Y6AsPTe4 (P2/m)

Y6AsPTe4 was modelled from Y3PTe2 (P-3m1) by making a 1 + 1 superlattice of P and As (10-10) planes (on the ordered crystal's own axes).

VASP relaxed the cell in r2SCAN, with PBE PAW potentials (P, As, Y_sv, Te), a 450 eV cutoff, Gaussian smearing of 0.1 eV. A copy was also relaxed with PBEsol (VASP) and the machine-learned potential MACE-MPA-0.

Computing times, on virtual CPUs of a shared AMD EPYC server
Method | k-points | One run
r2SCAN (VASP) | 8×5×3 | not given
r2SCAN (GPAW) | 8×5×3 | 9.6 min on 8 CPUs
PBEsol (VASP) | 8×5×3 | not given
revTPSS (VASP) | 8×5×3 | not given
MS-PBEl (VASP) | 8×5×3 | not given
MACE-MPA-0 | n/a | under 1 s on 1 CPU
One run is the wall time to compute the 12-atom cell from scratch, at fixed geometry with those k-points, plus any analysis of its bands, orbitals and charges, which differs between methods.

The formation energy's elemental references include orthorhombic P. The density of states is a broadened average over interpolated bands, and can be 20% or more from the value at the Fermi level itself. The k-mesh alone can make changes of about 3% in the density of states, so its trend here is hardly resolved.

Formation energy (eV/atom): r2SCAN gives −1.699, PBEsol gives −1.511, MACE-MPA-0 gives −1.481
Volume per atom (Å³): r2SCAN gives 27.41, PBEsol gives 26.34, MACE-MPA-0 gives 27.34
Bulk modulus (GPa): MACE-MPA-0 gives 65
Density of states within 0.4 eV of E_F (states/eV per atom): r2SCAN gives 0.48, PBEsol gives 0.48

It has no band gap in r2SCAN, and the states at the Fermi level are mainly Y d.

At 0 K, MACE-MPA-0 finds no imaginary vibration in a supercell of 24 atoms.

The crystal is monoclinic (P2/m). Its primitive cell in POSCAR format:
Y6AsPTe4
1.0
-4.217 0 0
0 0.0012 -7.3169
0 -10.662 0.0017
As P Y Te
1 1 6 4
Direct
0 0 0.5
0.5 0.5 0.5
0 0 0
0.5 0.5 0
0.5 0.825 0.3622
0 0.341 0.3639
0 0.659 0.6361
0.5 0.175 0.6378
0.5 0.8338 0.8239
0 0.3329 0.8265
0 0.6671 0.1735
0.5 0.1662 0.1761